Relaxed structures: FeGe2

In FeGe2, one Fe atom in 8 was replaced by Mn, Co or Ni. All runs used one cell of 24 atoms, in which the atoms and the lattice relaxed.

FeGe2 (I4/mcm), spin-polarized, relaxed in HSE06 (doubtful):
{"group": "I4/mcm", "cell": {"a": 6.026, "c": 4.968}, "sites": [["Fe", "4a", 0, 0, 0.25], ["Ge", "8h", 0.154, 0.346, 0]]}

Mn substituting for Fe in FeGe2 (I4/mcm), 1 in 8, spin-polarized, relaxed in r2SCAN:
{"group": "I422", "cell": {"a": 8.392, "c": 9.85}, "sites": [["Fe", "2b", 0, 0, 0.5], ["Fe", "4c", 0, 0.5, 0], ["Fe", "4d", 0, 0.5, 0.25], ["Fe", "4e", 0, 0, 0.2525], ["Ge", "16k", 0.0954, 0.2493, 0.3743], ["Ge", "16k", 0.0961, 0.2491, 0.8728], ["Mn", "2a", 0, 0, 0]]}

Mn substituting for Fe in FeGe2 (I4/mcm), 1 in 8, spin-polarized, relaxed in PBEsol:
{"group": "I422", "cell": {"a": 8.227, "c": 9.757}, "sites": [["Fe", "2b", 0, 0, 0.5], ["Fe", "4c", 0, 0.5, 0], ["Fe", "4d", 0, 0.5, 0.25], ["Fe", "4e", 0, 0, 0.2513], ["Ge", "16k", 0.0931, 0.2498, 0.3747], ["Ge", "16k", 0.0936, 0.2492, 0.8754], ["Mn", "2a", 0, 0, 0]]}

Mn substituting for Fe in FeGe2 (I4/mcm), 1 in 8, spin-polarized, relaxed in HSE06 (doubtful):
{"group": "I422", "cell": {"a": 8.526, "c": 10.027}, "sites": [["Fe", "2b", 0, 0, 0.5], ["Fe", "4c", 0, 0.5, 0], ["Fe", "4d", 0, 0.5, 0.25], ["Fe", "4e", 0, 0, 0.2533], ["Ge", "16k", 0.095, 0.2537, 0.8661], ["Ge", "16k", 0.0969, 0.2502, 0.3708], ["Mn", "2a", 0, 0, 0]]}

Co substituting for Fe in FeGe2 (I4/mcm), 1 in 8, spin-polarized, relaxed in r2SCAN:
{"group": "I422", "cell": {"a": 8.37, "c": 9.815}, "sites": [["Co", "2a", 0, 0, 0], ["Fe", "2b", 0, 0, 0.5], ["Fe", "4c", 0, 0.5, 0], ["Fe", "4d", 0, 0.5, 0.25], ["Fe", "4e", 0, 0, 0.2494], ["Ge", "16k", 0.0948, 0.2502, 0.375], ["Ge", "16k", 0.0952, 0.2507, 0.8745]]}

Co substituting for Fe in FeGe2 (I4/mcm), 1 in 8, spin-polarized, relaxed in PBEsol:
{"group": "I422", "cell": {"a": 8.188, "c": 9.8}, "sites": [["Co", "2a", 0, 0, 0], ["Fe", "2b", 0, 0, 0.5], ["Fe", "4c", 0, 0.5, 0], ["Fe", "4d", 0, 0.5, 0.25], ["Fe", "4e", 0, 0, 0.2565], ["Ge", "16k", 0.0912, 0.2462, 0.8728], ["Ge", "16k", 0.0944, 0.2507, 0.3755]]}

Co substituting for Fe in FeGe2 (I4/mcm), 1 in 8, spin-polarized, relaxed in HSE06 (doubtful):
{"group": "I422", "cell": {"a": 8.532, "c": 9.956}, "sites": [["Co", "2a", 0, 0, 0], ["Fe", "2b", 0, 0, 0.5], ["Fe", "4c", 0, 0.5, 0], ["Fe", "4d", 0, 0.5, 0.25], ["Fe", "4e", 0, 0, 0.2489], ["Ge", "16k", 0.0957, 0.2506, 0.3786], ["Ge", "16k", 0.0975, 0.25, 0.8779]]}

Ni substituting for Fe in FeGe2 (I4/mcm), 1 in 8, spin-polarized, relaxed in r2SCAN:
{"group": "I422", "cell": {"a": 8.318, "c": 9.862}, "sites": [["Fe", "2b", 0, 0, 0.5], ["Fe", "4c", 0, 0.5, 0], ["Fe", "4d", 0, 0.5, 0.25], ["Fe", "4e", 0, 0, 0.2554], ["Ge", "16k", 0.0929, 0.2477, 0.8696], ["Ge", "16k", 0.0961, 0.2506, 0.3737], ["Ni", "2a", 0, 0, 0]]}

Ni substituting for Fe in FeGe2 (I4/mcm), 1 in 8, spin-polarized, relaxed in PBEsol:
{"group": "I422", "cell": {"a": 8.185, "c": 9.832}, "sites": [["Fe", "2b", 0, 0, 0.5], ["Fe", "4c", 0, 0.5, 0], ["Fe", "4d", 0, 0.5, 0.25], ["Fe", "4e", 0, 0, 0.2529], ["Ge", "16k", 0.0914, 0.2492, 0.8709], ["Ge", "16k", 0.0941, 0.2499, 0.3756], ["Ni", "2a", 0, 0, 0]]}

Ni substituting for Fe in FeGe2 (I4/mcm), 1 in 8, spin-polarized, relaxed in HSE06 (doubtful):
{"group": "I422", "cell": {"a": 8.517, "c": 9.968}, "sites": [["Fe", "2b", 0, 0, 0.5], ["Fe", "4c", 0, 0.5, 0], ["Fe", "4d", 0, 0.5, 0.25], ["Fe", "4e", 0, 0, 0.2535], ["Ge", "16k", 0.096, 0.2474, 0.8772], ["Ge", "16k", 0.0962, 0.2503, 0.3781], ["Ni", "2a", 0, 0, 0]]}
